Relaxed structures: CdS

Films of CdS with (11-20) faces were cut to different thicknesses. Each has the bulk's composition, and bare surfaces. The in-plane lattice was held at the bulk's, and all atoms relaxed.

CdS (P63mc), relaxed in PBEsol+D3 (SIESTA):
{"group": "P6_3mc", "cell": {"a": 4.107, "c": 6.638}, "sites": [["Cd", "2b", "1/3", "2/3", 0.9987], ["S", "2b", "1/3", "2/3", 0.3771]]}

The (11-20) surface of CdS (P63mc), 4.1 Å film, relaxed in PBEsol (VASP):
8
Lattice="6.7211 0 0 0 7.1528 0 0 0 15.065" pbc="T T F"
S 4.315 1.202 6.323
S 0.954 5.951 6.323
Cd 6.601 0.847 7.158
Cd 3.24 6.306 7.158
Cd 3.24 2.729 7.907
Cd 6.601 4.424 7.907
S 0.954 2.374 8.742
S 4.315 4.778 8.742

The (11-20) surface of CdS (P63mc), 4.1 Å film, relaxed in PBEsol+D3 (SIESTA):
8
Lattice="6.6383 0 0 0 7.1135 0 0 0 15.065" pbc="T T F"
S 4.255 1.226 6.269
S 0.936 5.888 6.269
Cd 6.527 0.829 7.161
Cd 3.207 6.285 7.161
Cd 3.207 2.728 7.904
Cd 6.527 4.386 7.904
S 0.936 2.331 8.796
S 4.255 4.783 8.796

The (11-20) surface of CdS (P63mc), 6.2 Å film, relaxed in PBEsol (VASP):
12
Lattice="6.7211 0 0 0 7.1528 0 0 0 17.13" pbc="T T F"
S 4.234 1.361 6.367
S 0.873 5.792 6.367
Cd 6.553 0.793 6.875
Cd 3.193 6.359 6.875
S 0.933 2.317 8.565
Cd 3.519 2.398 8.565
Cd 0.159 4.755 8.565
S 4.294 4.836 8.565
Cd 6.553 0.793 10.255
Cd 3.193 6.359 10.255
S 4.234 1.361 10.763
S 0.873 5.792 10.763

The (11-20) surface of CdS (P63mc), 6.2 Å film, relaxed in PBEsol+D3 (SIESTA):
12
Lattice="6.6383 0 0 0 7.1135 0 0 0 17.13" pbc="T T F"
S 4.159 1.398 6.336
S 0.839 5.716 6.336
Cd 6.472 0.782 6.854
Cd 3.153 6.332 6.854
S 0.932 2.273 8.565
Cd 3.513 2.397 8.565
Cd 0.194 4.716 8.565
S 4.251 4.841 8.565
Cd 6.472 0.782 10.276
Cd 3.153 6.332 10.276
S 4.159 1.398 10.794
S 0.839 5.716 10.794

The (11-20) surface of CdS (P63mc), 8.3 Å film, relaxed in PBEsol (VASP):
16
Lattice="6.7211 0 0 0 7.1528 0 0 0 19.195" pbc="T T F"
S 4.225 1.304 6.333
S 0.865 5.849 6.333
Cd 6.523 0.801 6.997
Cd 3.162 6.352 6.997
Cd 3.457 2.408 8.432
Cd 0.096 4.744 8.432
S 0.906 2.345 8.621
S 4.267 4.808 8.621
S 4.267 1.231 10.574
S 0.906 5.921 10.574
Cd 0.096 1.168 10.763
Cd 3.457 5.985 10.763
Cd 3.162 2.776 12.198
Cd 6.523 4.377 12.198
S 0.865 2.273 12.862
S 4.225 4.88 12.862

The (11-20) surface of CdS (P63mc), 8.3 Å film, relaxed in PBEsol+D3 (SIESTA):
16
Lattice="6.6383 0 0 0 7.1135 0 0 0 19.195" pbc="T T F"
S 4.154 1.322 6.299
S 0.835 5.792 6.299
Cd 6.434 0.786 7.025
Cd 3.115 6.328 7.025
Cd 3.434 2.416 8.41
Cd 0.115 4.697 8.41
S 0.902 2.314 8.656
S 4.221 4.799 8.656
S 4.221 1.242 10.539
S 0.902 5.871 10.539
Cd 0.115 1.141 10.785
Cd 3.434 5.973 10.785
Cd 3.115 2.771 12.17
Cd 6.434 4.342 12.17
S 0.835 2.235 12.896
S 4.154 4.878 12.896
